Computed properties of AgCo4 (I4/m)

This crystal was derived from IrCo4 (I4/m) by replacing Ir by Ag.

How was it computed?
The geometry is from PBEsol (VASP, 450 eV cutoff) under symmetry constraints. Values from the machine-learned potential PET-OMat-S follow a separate relaxation.

Computing times, on virtual CPUs of a shared Intel Xeon server
Method | k-points | One run
PBEsol (VASP) | 12×12×12 | not given
r2SCAN (VASP) | 12×12×12 | not given
TASK (VASP) | 12×12×12 | not given
PET-OMat-S | n/a | under 1 s on 1 CPU
PBEsol+DMFT (w2dynamics) | 12×12×12 | 9.9 min on 8 CPUs
One run is the wall time to compute the 5-atom cell from scratch, at fixed geometry with those k-points, plus any analysis of its bands, orbitals and charges, which differs between methods. DMFT's k-points and times are for primitive cells, which can have fewer atoms, and one run covers its bands and all the iterations of its loop.

The anisotropy is the energy with the spins across an axis, as a mean over such directions, less that with them along it. Here that axis is the crystal's main axis of symmetry. It is the spin-orbit part alone, with no dipolar or shape energy, for a perfectly ordered crystal at 0 K, from the magnetic force theorem on a finer k-mesh than the one listed (in the first method, 20×20×20). In tests on 17 metals, PBEsol gave the measured sign for 16, but came within a factor of two for only 10. Bulk AgCo4 was computed with parallel spins. At its relaxed geometry under PBEsol, the lower of two antiparallel starts ends about 100 meV per magnetic atom higher, and no other order was tried.

What does the calculation predict?
Property | Method and value
Formation energy (eV/atom) | PBEsol gives 0.271, PET-OMat-S gives 0.267
Spin moment per atom (μB) | PBEsol gives 1.31
Volume per atom (Å³) | PBEsol gives 11.63, PET-OMat-S gives 12.26
Magnetocrystalline anisotropy (positive for an easy axis), in meV/atom | PBEsol gives 0.038

It has no band gap in PBEsol, and the states at the Fermi level are mainly Co d. Dynamical mean-field theory (PBEsol+DMFT in w2dynamics; U = 7.3 eV and J = 0.88 eV on Co d) describes the paramagnet at 600 K. Such results depend on U and J. The paramagnet is a metal whose quasiparticles are damped, so its mass enhancement is rough. It has a mass enhancement of 2.8 and unscreened d moments of up to 1.0 μB.

What is known of its stability?
At 0 K, PET-OMat-S finds no imaginary vibration in a supercell of 40 atoms. In PBEsol it is unstable against its elements.

Where are the atoms?
The crystal is tetragonal (I4/m). Its primitive cell in extended XYZ format, in Å:
5
Lattice="-2.8363 2.8363 1.8069 2.8363 -2.8363 1.8069 2.8363 2.8363 -1.8069" pbc="T T T"
Co 2.345 1.085 0
Co 0.491 1.751 1.807
Co 1.085 3.328 0
Co 1.751 -0.491 1.807
Ag 0 0 0